Ir2Bi2SeS (P21)

This crystal was modelled from IrBiSe (P213) by replacing 50% of the Se by S in an ordered pattern.

The DFT code relaxed the cell in HSE06, with the DFT code's soft PAW datasets, plane waves to 420 eV, Gaussian smearing of 0.02 eV, and energies, forces and stresses corrected to twice the k-points along each axis by r2SCAN's change. A copy was also relaxed with r2SCAN, the machine-learned potential PET-MAD-S 1.6 and r2SCAN+D3(BJ).

Computing times, on virtual CPUs of a shared AMD EPYC server
Method | k-points | One run
HSE06 | 3×3×3 | 69 s on 2 CPUs
r2SCAN | 4×4×4 | 84 s on 1 CPU
r2SCAN+D3(BJ) | 4×4×4 | 56 s on 1 CPU
DD-r2SCANH | 2×2×2 | 61 s on 1 CPU
PET-MAD-S 1.6 | n/a | under 1 s on 1 CPU
One run is the wall time to compute the 12-atom cell from scratch, at fixed geometry with those k-points, plus any analysis of its bands, orbitals and charges, which differs between methods. One run of DD-r2SCANH leaves out the run for its permittivity. Semilocal runs correct the energies, forces and stresses of HSE06 for a coarse k-mesh, and a single run's time leaves them out.

Spin-orbit coupling is left out of the properties listed below, though the crystal holds Bi and Ir. The formation energy's elemental references include the S8 molecule. The HSE06 k-mesh is coarse, which can put its gap about 0.05 eV off.

Property | HSE06 | r2SCAN | PET-MAD-S 1.6 | r2SCAN+D3(BJ)
Band gap (eV) | 1.27 | 0.80 | n/a | 0.84
Formation energy (eV/atom) | −0.401 | −0.326 | −0.331 | −0.366
Volume per atom (Å³) | 20.12 | 20.52 | 20.56 | 20.21
Bulk modulus (GPa) | n/a | n/a | 129 | n/a
Harmonic-mean electron mass (m_e) | n/a | 0.362 | n/a | 0.368
Shear modulus (GPa) | n/a | n/a | 77 | n/a

In HSE06 the gap is indirect.

At 0 K, HSE06 finds no imaginary vibration at the zone centre. Its HSE06 energy of mixing from IrBiSe and IrBiS in the P213 structure is +10 meV/atom.

Monoclinic, P21 (No. 4), with a = 6.226 Å, b = 6.227 Å, c = 6.228 Å, β = 90.7°
Se 2a (0.380, 0.119, 0.630)
S 2a (0.117, 0.882, 0.133)
Ir 2a (0.014, 0.019, 0.772), 2a (0.478, 0.983, 0.263)
Bi 2a (0.369, 0.369, 0.117), 2a (0.872, 0.128, 0.375)